Relaxed structures: Rb2LiInCl6

In Rb2LiInCl6, a fraction x of the Rb atoms was replaced by Cs. Every composition used one cell of 10 atoms with 2 of these sites, and the atoms and the lattice relaxed.

Rb2LiInCl6 (Fm-3m), relaxed in PBEsol (VASP):
{"group": "Fm-3m", "cell": {"a": 10.088}, "sites": [["Cl", "24e", 0, 0, 0.2488], ["In", "4a", 0, 0, 0], ["Li", "4b", 0, 0, 0.5], ["Rb", "8c", 0.25, 0.25, 0.25]]}

Rb2LiInCl6 (Fm-3m), relaxed in r2SCAN+D3(BJ) (GPAW):
{"group": "Fm-3m", "cell": {"a": 10.081}, "sites": [["Cl", "24e", 0, 0, 0.2488], ["In", "4a", 0, 0, 0], ["Li", "4b", 0, 0, 0.5], ["Rb", "8c", 0.25, 0.25, 0.25]]}

CsRbLiInCl6 (F-43m), relaxed in r2SCAN+D3(BJ) (GPAW):
{"group": "F-43m", "cell": {"a": 10.168}, "sites": [["Cl", "24f", 0, 0, 0.2477], ["Cs", "4c", 0.25, 0.25, 0.25], ["In", "4a", 0, 0, 0], ["Li", "4b", 0, 0, 0.5], ["Rb", "4d", 0.25, 0.25, 0.75]]}
